Relaxed structures: VCuGa2

One point defect at a time was put into VCuGa2: Ga vacancy; V-on-Ga antisite; C interstitial. The perfect cell has 32 atoms. Its lattice was held, and the atoms relaxed.

A neutral Ga vacancy in VCuGa2 (P4/mmm), 32-atom cell, relaxed in r2SCAN:
{"group": "Immm", "cell": {"a": 7.683, "b": 7.683, "c": 14.458}, "sites": [["Cu", "8l", 0, 0.2435, 0.1235], ["Cu", "8l", 0, 0.2471, 0.3754], ["Ga", "2b", 0, 0.5, 0.5], ["Ga", "2c", 0, 0, 0.5], ["Ga", "2d", 0, 0.5, 0], ["Ga", "4i", 0, 0, 0.2458], ["Ga", "4j", 0, 0.5, 0.2474], ["Ga", "8k", 0.25, 0.25, 0.25], ["Ga", "8n", 0.2378, 0.2393, 0], ["V", "8m", 0.2425, 0.5, 0.3739], ["V", "8m", 0.2498, 0.5, 0.1244]]}

A neutral Ga vacancy in VCuGa2 (P4/mmm), 32-atom cell, relaxed in PBEsol:
{"group": "Immm", "cell": {"a": 7.658, "b": 7.658, "c": 14.362}, "sites": [["Cu", "8l", 0, 0.2525, 0.1241], ["Cu", "8l", 0, 0.2572, 0.3766], ["Ga", "2a", 0, 0, 0], ["Ga", "2c", 0, 0, 0.5], ["Ga", "2d", 0, 0.5, 0], ["Ga", "4i", 0, 0, 0.2524], ["Ga", "4j", 0, 0.5, 0.2534], ["Ga", "8k", 0.25, 0.25, 0.25], ["Ga", "8n", 0.2372, 0.261, 0.5], ["V", "8m", 0.2433, 0, 0.1265], ["V", "8m", 0.2498, 0, 0.3757]]}

A neutral V-on-Ga antisite in VCuGa2 (P4/mmm), 32-atom cell, relaxed in r2SCAN:
{"group": "Immm", "cell": {"a": 7.683, "b": 7.683, "c": 14.458}, "sites": [["Cu", "8l", 0, 0.2503, 0.3763], ["Cu", "8l", 0, 0.2508, 0.1243], ["Ga", "2b", 0, 0.5, 0.5], ["Ga", "2c", 0, 0, 0.5], ["Ga", "2d", 0, 0.5, 0], ["Ga", "4i", 0, 0, 0.2468], ["Ga", "4j", 0, 0.5, 0.2492], ["Ga", "8k", 0.25, 0.25, 0.25], ["Ga", "8n", 0.2419, 0.2472, 0], ["V", "2a", 0, 0, 0], ["V", "8m", 0.246, 0, 0.3744], ["V", "8m", 0.2484, 0.5, 0.3762]]}

A neutral V-on-Ga antisite in VCuGa2 (P4/mmm), 32-atom cell, relaxed in PBEsol:
{"group": "Immm", "cell": {"a": 7.658, "b": 7.658, "c": 14.362}, "sites": [["Cu", "8l", 0, 0.2507, 0.1244], ["Cu", "8l", 0, 0.2513, 0.3765], ["Ga", "2b", 0, 0.5, 0.5], ["Ga", "2c", 0, 0, 0.5], ["Ga", "2d", 0, 0.5, 0], ["Ga", "4i", 0, 0, 0.2472], ["Ga", "4j", 0, 0.5, 0.2492], ["Ga", "8k", 0.25, 0.25, 0.25], ["Ga", "8n", 0.2418, 0.2471, 0], ["V", "2a", 0, 0, 0], ["V", "8m", 0.2456, 0, 0.3745], ["V", "8m", 0.2493, 0.5, 0.3764]]}

A neutral C interstitial in VCuGa2 (P4/mmm), 32-atom cell, relaxed in r2SCAN:
{"group": "Immm", "cell": {"a": 7.683, "b": 7.683, "c": 14.458}, "sites": [["C", "2a", 0, 0, 0], ["Cu", "4e", 0.2348, 0.5, 0.5], ["Cu", "4f", 0.2497, 0, 0.5], ["Cu", "8m", 0.2474, 0.5, 0.2506], ["Ga", "4i", 0, 0, 0.1391], ["Ga", "4i", 0, 0, 0.3754], ["Ga", "4j", 0, 0.5, 0.1257], ["Ga", "4j", 0, 0.5, 0.3744], ["Ga", "16o", 0.2486, 0.2454, 0.374], ["V", "4g", 0, 0.2492, 0], ["V", "4h", 0, 0.2489, 0.5], ["V", "8l", 0, 0.2519, 0.2503]]}

A neutral C interstitial in VCuGa2 (P4/mmm), 32-atom cell, relaxed in PBEsol:
{"group": "Immm", "cell": {"a": 7.658, "b": 7.658, "c": 14.362}, "sites": [["C", "2a", 0, 0, 0], ["Cu", "4e", 0.2364, 0.5, 0.5], ["Cu", "4f", 0.2497, 0.5, 0], ["Cu", "8m", 0.2472, 0.5, 0.2504], ["Ga", "4i", 0, 0, 0.1396], ["Ga", "4i", 0, 0, 0.3755], ["Ga", "4j", 0, 0.5, 0.1255], ["Ga", "4j", 0, 0.5, 0.3747], ["Ga", "16o", 0.2488, 0.2457, 0.374], ["V", "4g", 0, 0.2493, 0], ["V", "4h", 0, 0.2489, 0.5], ["V", "8l", 0, 0.2521, 0.2505]]}
